Relaxed structures: TiSi3O8

In TiSi3O8, every Si atom was replaced by C or Ge. Each began in the structure of TiSi3O8, and the atoms and the lattice relaxed within its symmetry.

TiGe3O8 (C2/m), held on the lattice of TiSi3O8, relaxed in PBE (VASP):
{"group": "C2/m", "cell": {"a": 8.632, "b": 5.56, "c": 4.341, "beta": 90.84}, "sites": [["Ge", "2c", 0, 0, 0.5], ["Ge", "4e", 0.25, 0.25, 0], ["O", "4i", 0.1401, 0, 0.1794], ["O", "4i", 0.1407, 0.5, 0.1649], ["O", "8j", 0.1125, 0.2443, 0.6759], ["Ti", "2d", 0, 0.5, 0.5]]}
